Relaxed structures: NiCu2Si

In NiCu2Si, every Cu atom was replaced by Zn, Ag or Au. Each began in the structure of NiCu2Si, and the atoms and the lattice relaxed within its symmetry.

NiCu2Si (I4/mmm), relaxed in PBEsol (our DFT code):
{"group": "I4/mmm", "cell": {"a": 3.431, "c": 7.518}, "sites": [["Cu", "4d", 0, 0.5, 0.25], ["Ni", "2a", 0, 0, 0], ["Si", "2b", 0, 0, 0.5]]}

NiCu2Si (I4/mmm), relaxed in BLYP (VASP):
{"group": "I4/mmm", "cell": {"a": 3.536, "c": 7.88}, "sites": [["Cu", "4d", 0, 0.5, 0.25], ["Ni", "2a", 0, 0, 0], ["Si", "2b", 0, 0, 0.5]]}

NiCu2Si (I4/mmm), relaxed in vdW-DF3-opt2 (Quantum ESPRESSO):
{"group": "I4/mmm", "cell": {"a": 3.449, "c": 7.577}, "sites": [["Cu", "4d", 0, 0.5, 0.25], ["Ni", "2a", 0, 0, 0], ["Si", "2b", 0, 0, 0.5]]}

NiCu2Si (I4/mmm), relaxed in r2SCAN+rVV10 (our DFT code):
{"group": "I4/mmm", "cell": {"a": 3.43, "c": 7.499}, "sites": [["Cu", "4d", 0, 0.5, 0.25], ["Ni", "2a", 0, 0, 0], ["Si", "2b", 0, 0, 0.5]]}

NiCu2Si (I4/mmm), relaxed in HSE06 (our DFT code):
{"group": "I4/mmm", "cell": {"a": 3.439, "c": 7.687}, "sites": [["Cu", "4d", 0, 0.5, 0.25], ["Ni", "2a", 0, 0, 0], ["Si", "2b", 0, 0, 0.5]]}

NiZn2Si (I4/mmm), relaxed in PBEsol (our DFT code):
{"group": "I4/mmm", "cell": {"a": 3.602, "c": 7.682}, "sites": [["Ni", "2a", 0, 0, 0], ["Si", "2b", 0, 0, 0.5], ["Zn", "4d", 0, 0.5, 0.25]]}

NiZn2Si (I4/mmm), relaxed in BLYP (VASP):
{"group": "I4/mmm", "cell": {"a": 3.75, "c": 8.017}, "sites": [["Ni", "2a", 0, 0, 0], ["Si", "2b", 0, 0, 0.5], ["Zn", "4d", 0, 0.5, 0.25]]}

NiZn2Si (I4/mmm), relaxed in r2SCAN+rVV10 (our DFT code):
{"group": "I4/mmm", "cell": {"a": 3.598, "c": 7.672}, "sites": [["Ni", "2a", 0, 0, 0], ["Si", "2b", 0, 0, 0.5], ["Zn", "4d", 0, 0.5, 0.25]]}

NiZn2Si (I4/mmm), relaxed in HSE06 (our DFT code):
{"group": "I4/mmm", "cell": {"a": 3.632, "c": 7.773}, "sites": [["Ni", "2a", 0, 0, 0], ["Si", "2b", 0, 0, 0.5], ["Zn", "4d", 0, 0.5, 0.25]]}

NiAg2Si (I4/mmm), unstable to distortion according to a learned potential, relaxed in PBEsol (our DFT code):
{"group": "I4/mmm", "cell": {"a": 3.754, "c": 8.014}, "sites": [["Ag", "4d", 0, 0.5, 0.25], ["Ni", "2a", 0, 0, 0], ["Si", "2b", 0, 0, 0.5]]}

NiAg2Si (I4/mmm), unstable to distortion according to a learned potential, relaxed in BLYP (VASP):
{"group": "I4/mmm", "cell": {"a": 3.878, "c": 8.62}, "sites": [["Ag", "4d", 0, 0.5, 0.25], ["Ni", "2a", 0, 0, 0], ["Si", "2b", 0, 0, 0.5]]}

NiAg2Si (I4/mmm), unstable to distortion according to a learned potential, relaxed in r2SCAN+rVV10 (our DFT code):
{"group": "I4/mmm", "cell": {"a": 3.759, "c": 8.068}, "sites": [["Ag", "4d", 0, 0.5, 0.25], ["Ni", "2a", 0, 0, 0], ["Si", "2b", 0, 0, 0.5]]}

NiAg2Si (I4/mmm), unstable to distortion according to a learned potential, relaxed in HSE06 (our DFT code):
{"group": "I4/mmm", "cell": {"a": 3.753, "c": 8.287}, "sites": [["Ag", "4d", 0, 0.5, 0.25], ["Ni", "2a", 0, 0, 0], ["Si", "2b", 0, 0, 0.5]]}

NiAu2Si (I4/mmm), unstable to distortion according to a learned potential, relaxed in PBEsol (our DFT code):
{"group": "I4/mmm", "cell": {"a": 3.894, "c": 7.617}, "sites": [["Au", "4d", 0, 0.5, 0.25], ["Ni", "2a", 0, 0, 0], ["Si", "2b", 0, 0, 0.5]]}

NiAu2Si (I4/mmm), unstable to distortion according to a learned potential, relaxed in vdW-DF3-opt2 (Quantum ESPRESSO):
{"group": "I4/mmm", "cell": {"a": 3.933, "c": 7.687}, "sites": [["Au", "4d", 0, 0.5, 0.25], ["Ni", "2a", 0, 0, 0], ["Si", "2b", 0, 0, 0.5]]}

NiAu2Si (I4/mmm), unstable to distortion according to a learned potential, relaxed in r2SCAN+rVV10 (our DFT code):
{"group": "I4/mmm", "cell": {"a": 3.903, "c": 7.609}, "sites": [["Au", "4d", 0, 0.5, 0.25], ["Ni", "2a", 0, 0, 0], ["Si", "2b", 0, 0, 0.5]]}

NiAu2Si (I4/mmm), unstable to distortion according to a learned potential, relaxed in HSE06 (our DFT code):
{"group": "I4/mmm", "cell": {"a": 3.876, "c": 7.803}, "sites": [["Au", "4d", 0, 0.5, 0.25], ["Ni", "2a", 0, 0, 0], ["Si", "2b", 0, 0, 0.5]]}

NiZn2Si (I4/mmm), held on the lattice of NiCu2Si, spin-polarized, relaxed in r2SCAN (our DFT code):
{"group": "I4/mmm", "cell": {"a": 3.439, "c": 7.526}, "sites": [["Ni", "2a", 0, 0, 0], ["Si", "2b", 0, 0, 0.5], ["Zn", "4d", 0, 0.5, 0.25]]}

NiZn2Si (I4/mmm), held on the lattice of NiCu2Si, spin-polarized, relaxed in PBEsol (our DFT code):
{"group": "I4/mmm", "cell": {"a": 3.431, "c": 7.518}, "sites": [["Ni", "2a", 0, 0, 0], ["Si", "2b", 0, 0, 0.5], ["Zn", "4d", 0, 0.5, 0.25]]}

NiZn2Si (I4/mmm), held on the lattice of NiCu2Si, spin-polarized, relaxed in BLYP (VASP):
{"group": "I4/mmm", "cell": {"a": 3.536, "c": 7.879}, "sites": [["Ni", "2a", 0, 0, 0], ["Si", "2b", 0, 0, 0.5], ["Zn", "4d", 0, 0.5, 0.25]]}

NiZn2Si (I4/mmm), held on the lattice of NiCu2Si, spin-polarized, relaxed in r2SCAN+rVV10 (our DFT code):
{"group": "I4/mmm", "cell": {"a": 3.43, "c": 7.499}, "sites": [["Ni", "2a", 0, 0, 0], ["Si", "2b", 0, 0, 0.5], ["Zn", "4d", 0, 0.5, 0.25]]}

NiZn2Si (I4/mmm), held on the lattice of NiCu2Si, spin-polarized, relaxed in HSE06 (our DFT code):
{"group": "I4/mmm", "cell": {"a": 3.439, "c": 7.687}, "sites": [["Ni", "2a", 0, 0, 0], ["Si", "2b", 0, 0, 0.5], ["Zn", "4d", 0, 0.5, 0.25]]}
